Hexagonal FeIn2Si from first principles

This crystal was built from MnAl2Si (P63/mmc) by replacing Mn by Fe, then replacing Al by In.

Our DFT code relaxed the cell in PBEsol, with our DFT code's soft PAW datasets, plane waves to 420 eV, Gaussian smearing of 0.1 eV. A copy was also relaxed with the hybrid HSE06 (our DFT code) and the machine-learned potential PET-OMat-S.

Computing times, on virtual CPUs of a shared AMD EPYC server
Method | k-points | One run
PBEsol (our DFT code) | 11×11×5 | 50 s on 1 CPU
r2SCAN (our DFT code) | 11×11×5 | 53 s on 1 CPU
HSE06 (our DFT code) | 9×9×4 | 51 s on 12 CPUs
PET-OMat-S | n/a | under 1 s on 1 CPU
PBEsol+DMFT (w2dynamics) | 12×12×4 | not given
One run is the wall time to compute the 8-atom cell from scratch, at fixed geometry with those k-points, plus any analysis of its bands, orbitals and charges, which differs between methods. DMFT's k-points and times are for primitive cells, which can have fewer atoms, and one run covers its bands and all the iterations of its loop.

The cell's proportions changed by 29% as it relaxed. A machine-learned potential finds that this structure, once disturbed, distorts and gains at least 32 meV per atom. HSE06 tends to make a metal's bands too wide and its moments too large, so a GGA is often nearer to measurement. The density of states is a broadened average over interpolated bands, and can be 20% or more from the value at the Fermi level itself. Bulk FeIn2Si was computed with parallel spins. At its relaxed geometry under PBEsol, the lower of two antiparallel starts ends about 45 meV per magnetic atom higher, and no other order was tried.

Property | Method and value
Formation energy (eV/atom) | PBEsol gives 0.113, PET-OMat-S gives 0.155
Spin moment per atom (μB) | PBEsol gives 0.23, HSE06 gives 0.70
Volume per atom (Å³) | PBEsol gives 17.71, PET-OMat-S gives 17.67
Bulk modulus (GPa) | PBEsol gives 71, PET-OMat-S gives 92
Density of states at E_F (states/eV per atom) | PBEsol gives 0.57, HSE06 gives 0.37

It has no band gap in PBEsol. It has none in HSE06 either. r2SCAN-L in the program VASP has no result, as it failed a test of convergence. Dynamical mean-field theory (PBEsol+DMFT in w2dynamics; U = 6.6 eV and J = 0.82 eV on Fe d) describes the paramagnet at 600 K. Such results depend on U and J. The paramagnet is a Fermi liquid. It has a mass enhancement of 1.7 and unscreened d moments of up to 0.7 μB.

At 0 K, PBEsol finds it unstable, with imaginary vibration at the zone centre (down to 74i cm⁻¹). In PBEsol it is unstable against its elements.

{"space_group": "P63/mmc (No. 194)", "abc_angstrom": [4.041, 4.041, 10.014], "angles": [90, 90, 120], "sites": [["In", "4f", 0.6667, 0.3333, 0.0902], ["Si", "2b", 0, 0, 0.25], ["Fe", "2c", 0.3333, 0.6667, 0.25]]}